Relaxed structures: CoSi2

A uniaxial stress strained CoSi2 along [111]. Positive strain is tensile. The atoms and the rest of the lattice relaxed, so that the only stress is the imposed one.

CoSi2 (Fm-3m), relaxed in rVV10 (VASP):
{"group": "Fm-3m", "cell": {"a": 5.389}, "sites": [["Co", "4a", 0, 0, 0], ["Si", "8c", 0.25, 0.25, 0.25]]}

CoSi2 (Fm-3m), -1% uniaxial strain along [111], relaxed in r2SCAN (our DFT code):
{"group": "R-3m", "cell": {"a": 3.768, "c": 9.114}, "sites": [["Co", "3a", 0, 0, 0], ["Si", "6c", 0, 0, 0.2512]]}

CoSi2 (Fm-3m), -1% uniaxial strain along [111], relaxed in rVV10 (VASP):
{"group": "R-3m", "cell": {"a": 3.821, "c": 9.241}, "sites": [["Co", "3a", 0, 0, 0], ["Si", "6c", 0, 0, 0.2513]]}

CoSi2 (Fm-3m), -1% uniaxial strain along [111], relaxed in r2SCAN-L (VASP):
{"group": "R-3m", "cell": {"a": 3.778, "c": 9.137}, "sites": [["Co", "3a", 0, 0, 0], ["Si", "6c", 0, 0, 0.2513]]}

CoSi2 (Fm-3m), -1% uniaxial strain along [111], relaxed in LAK (VASP):
{"group": "R-3m", "cell": {"a": 3.79, "c": 9.165}, "sites": [["Co", "3a", 0, 0, 0], ["Si", "6c", 0, 0, 0.2514]]}

CoSi2 (Fm-3m), -1% uniaxial strain along [111], relaxed in HSE06 (our DFT code):
{"group": "R-3m", "cell": {"a": 3.756, "c": 9.082}, "sites": [["Co", "3a", 0, 0, 0], ["Si", "6c", 0, 0, 0.2513]]}

CoSi2 (Fm-3m), -1% uniaxial strain along [111], relaxed in LDA (CP2K):
{"group": "R-3m", "cell": {"a": 3.739, "c": 9.043}, "sites": [["Co", "3a", 0, 0, 0], ["Si", "6c", 0, 0, 0.2512]]}

CoSi2 (Fm-3m), -2% uniaxial strain along [111], relaxed in r2SCAN (our DFT code):
{"group": "R-3m", "cell": {"a": 3.779, "c": 9.021}, "sites": [["Co", "3a", 0, 0, 0], ["Si", "6c", 0, 0, 0.2525]]}

CoSi2 (Fm-3m), -2% uniaxial strain along [111], relaxed in rVV10 (VASP):
{"group": "R-3m", "cell": {"a": 3.832, "c": 9.147}, "sites": [["Co", "3a", 0, 0, 0], ["Si", "6c", 0, 0, 0.2526]]}

CoSi2 (Fm-3m), -2% uniaxial strain along [111], relaxed in r2SCAN-L (VASP):
{"group": "R-3m", "cell": {"a": 3.789, "c": 9.044}, "sites": [["Co", "3a", 0, 0, 0], ["Si", "6c", 0, 0, 0.2528]]}

CoSi2 (Fm-3m), -2% uniaxial strain along [111], relaxed in LAK (VASP):
{"group": "R-3m", "cell": {"a": 3.8, "c": 9.072}, "sites": [["Co", "3a", 0, 0, 0], ["Si", "6c", 0, 0, 0.2529]]}

CoSi2 (Fm-3m), -2% uniaxial strain along [111], relaxed in HSE06 (our DFT code):
{"group": "R-3m", "cell": {"a": 3.767, "c": 8.991}, "sites": [["Co", "3a", 0, 0, 0], ["Si", "6c", 0, 0, 0.2526]]}

CoSi2 (Fm-3m), -2% uniaxial strain along [111], relaxed in LDA (CP2K):
{"group": "R-3m", "cell": {"a": 3.75, "c": 8.951}, "sites": [["Co", "3a", 0, 0, 0], ["Si", "6c", 0, 0, 0.2525]]}

CoSi2 (Fm-3m), -3% uniaxial strain along [111], relaxed in r2SCAN (our DFT code):
{"group": "R-3m", "cell": {"a": 3.789, "c": 8.929}, "sites": [["Co", "3a", 0, 0, 0], ["Si", "6c", 0, 0, 0.2539]]}

CoSi2 (Fm-3m), -3% uniaxial strain along [111], relaxed in rVV10 (VASP):
{"group": "R-3m", "cell": {"a": 3.843, "c": 9.054}, "sites": [["Co", "3a", 0, 0, 0], ["Si", "6c", 0, 0, 0.2542]]}

CoSi2 (Fm-3m), -3% uniaxial strain along [111], relaxed in r2SCAN-L (VASP):
{"group": "R-3m", "cell": {"a": 3.801, "c": 8.952}, "sites": [["Co", "3a", 0, 0, 0], ["Si", "6c", 0, 0, 0.2543]]}

CoSi2 (Fm-3m), -3% uniaxial strain along [111], relaxed in LAK (VASP):
{"group": "R-3m", "cell": {"a": 3.811, "c": 8.98}, "sites": [["Co", "3a", 0, 0, 0], ["Si", "6c", 0, 0, 0.2543]]}

CoSi2 (Fm-3m), -3% uniaxial strain along [111], relaxed in HSE06 (our DFT code):
{"group": "R-3m", "cell": {"a": 3.779, "c": 8.899}, "sites": [["Co", "3a", 0, 0, 0], ["Si", "6c", 0, 0, 0.254]]}

CoSi2 (Fm-3m), -3% uniaxial strain along [111], relaxed in LDA (CP2K):
{"group": "R-3m", "cell": {"a": 3.761, "c": 8.86}, "sites": [["Co", "3a", 0, 0, 0], ["Si", "6c", 0, 0, 0.2539]]}

CoSi2 (Fm-3m), -3% uniaxial strain along [111], other dimensions held, relaxed in r2SCAN (our DFT code):
{"group": "R-3m", "cell": {"a": 3.758, "c": 8.929}, "sites": [["Co", "3a", 0, 0, 0], ["Si", "6c", 0, 0, 0.253]]}

CoSi2 (Fm-3m), -3% uniaxial strain along [111], other dimensions held, relaxed in rVV10 (VASP):
{"group": "R-3m", "cell": {"a": 3.811, "c": 9.054}, "sites": [["Co", "3a", 0, 0, 0], ["Si", "6c", 0, 0, 0.2532]]}

CoSi2 (Fm-3m), -3% uniaxial strain along [111], other dimensions held, relaxed in r2SCAN-L (VASP):
{"group": "R-3m", "cell": {"a": 3.768, "c": 8.952}, "sites": [["Co", "3a", 0, 0, 0], ["Si", "6c", 0, 0, 0.2533]]}

CoSi2 (Fm-3m), -3% uniaxial strain along [111], other dimensions held, relaxed in LAK (VASP):
{"group": "R-3m", "cell": {"a": 3.779, "c": 8.98}, "sites": [["Co", "3a", 0, 0, 0], ["Si", "6c", 0, 0, 0.2534]]}

CoSi2 (Fm-3m), -3% uniaxial strain along [111], other dimensions held, relaxed in HSE06 (our DFT code):
{"group": "R-3m", "cell": {"a": 3.745, "c": 8.899}, "sites": [["Co", "3a", 0, 0, 0], ["Si", "6c", 0, 0, 0.2531]]}

CoSi2 (Fm-3m), -3% uniaxial strain along [111], other dimensions held, relaxed in LDA (CP2K):
{"group": "R-3m", "cell": {"a": 3.729, "c": 8.86}, "sites": [["Co", "3a", 0, 0, 0], ["Si", "6c", 0, 0, 0.2531]]}
